Monoclinic Y4AlFe3I4 from first principles

Y4AlFe3I4 was derived from YGaI (P-3m1) by replacing Ga by Al, then replacing 75% of the Al by Fe in an ordered pattern.

Method
rev-vdW-DF2: plane-wave DFT (VASP), gave the structure

Computing times, on virtual CPUs of a shared Intel Xeon server
Method | k-points | One run
rev-vdW-DF2 (VASP) | 7×7×7 | 4.6 min on 16 CPUs
One run is the wall time to compute the 12-atom cell from scratch, at fixed geometry with those k-points, plus any analysis of its bands, orbitals and charges, which differs between methods.

The properties listed below are for a state with no moment on Fe. The formation energy's elemental references include the I2 molecule. The density of states is a broadened average over interpolated bands, and can be 20% or more from the value at the Fermi level itself. The k-mesh alone changes the proportions of a cell here by 1.5%, so axial ratios and single lattice constants are uncertain by about that much.

Properties
Method | Formation energy (eV/atom) | Volume per atom (Å³) | Density of states within 0.4 eV of E_F (states/eV per atom)
rev-vdW-DF2 | −0.950 | 26.40 | 0.63

It has no band gap in rev-vdW-DF2, and the states at the Fermi level are mainly Fe d. PBEsol+DMFT in the program w2dynamics has no result, as it moved more charge than its fixed density allows.

Stability
Its rev-vdW-DF2 energy of mixing from YAlI and YFeI in the P-3m1 structure is +9 meV/atom.

Structure
Monoclinic, Cm (No. 8), with a = 24.298 Å, b = 3.956 Å, c = 6.870 Å, β = 106.3°
Fe 2a (0.0015, 0, 0.638), 2a (0.5025, 0, 0.192), 2a (0.9970, 0, 0.318)
Al 2a (0.4993, 0, 0.834)
Y 2a (0.0845, 0, 0.091), 2a (0.5838, 0, 0.580), 2a (0.4163, 0, 0.412), 2a (0.9155, 0, 0.926)
I 2a (0.3233, 0, 0.991), 2a (0.8254, 0, 0.495), 2a (0.6743, 0, 0.010), 2a (0.1766, 0, 0.512)